Relaxed structures: ScNi2Ag

In ScNi2Ag, one Sc atom in 8 was replaced by Ti or Hf. All runs used one cell of 32 atoms, in which the atoms and the lattice relaxed.

Ti substituting for Sc in ScNi2Ag (P4/mmm), 1 in 8, relaxed in r2SCAN:
{"group": "I4/mmm", "cell": {"a": 7.954, "c": 14.183}, "sites": [["Ag", "8f", 0.25, 0.25, 0.25], ["Ag", "8h", 0.2492, 0.2492, 0], ["Ni", "16n", 0, 0.2406, 0.1224], ["Ni", "16n", 0, 0.2509, 0.3753], ["Sc", "2b", 0, 0, 0.5], ["Sc", "4c", 0, 0.5, 0], ["Sc", "4d", 0, 0.5, 0.25], ["Sc", "4e", 0, 0, 0.2515], ["Ti", "2a", 0, 0, 0]]}

Ti substituting for Sc in ScNi2Ag (P4/mmm), 1 in 8, relaxed in PBEsol:
{"group": "I4/mmm", "cell": {"a": 7.901, "c": 14.087}, "sites": [["Ag", "8f", 0.25, 0.25, 0.25], ["Ag", "8h", 0.2491, 0.2491, 0], ["Ni", "16n", 0, 0.241, 0.1226], ["Ni", "16n", 0, 0.2511, 0.3754], ["Sc", "2b", 0, 0, 0.5], ["Sc", "4c", 0, 0.5, 0], ["Sc", "4d", 0, 0.5, 0.25], ["Sc", "4e", 0, 0, 0.2516], ["Ti", "2a", 0, 0, 0]]}

Hf substituting for Sc in ScNi2Ag (P4/mmm), 1 in 8, relaxed in r2SCAN:
{"group": "I4/mmm", "cell": {"a": 7.992, "c": 14.199}, "sites": [["Ag", "8f", 0.25, 0.25, 0.25], ["Ag", "8h", 0.2486, 0.2486, 0.5], ["Hf", "2a", 0, 0, 0], ["Ni", "16n", 0, 0.2471, 0.1243], ["Ni", "16n", 0, 0.2509, 0.3749], ["Sc", "2b", 0, 0, 0.5], ["Sc", "4c", 0, 0.5, 0], ["Sc", "4d", 0, 0.5, 0.25], ["Sc", "4e", 0, 0, 0.2508]]}

Hf substituting for Sc in ScNi2Ag (P4/mmm), 1 in 8, relaxed in PBEsol:
{"group": "I4/mmm", "cell": {"a": 7.94, "c": 14.098}, "sites": [["Ag", "8f", 0.25, 0.25, 0.25], ["Ag", "8h", 0.2486, 0.2486, 0.5], ["Hf", "2a", 0, 0, 0], ["Ni", "16n", 0, 0.2476, 0.1244], ["Ni", "16n", 0, 0.2507, 0.3749], ["Sc", "2b", 0, 0, 0.5], ["Sc", "4c", 0, 0.5, 0], ["Sc", "4d", 0, 0.5, 0.25], ["Sc", "4e", 0, 0, 0.2508]]}
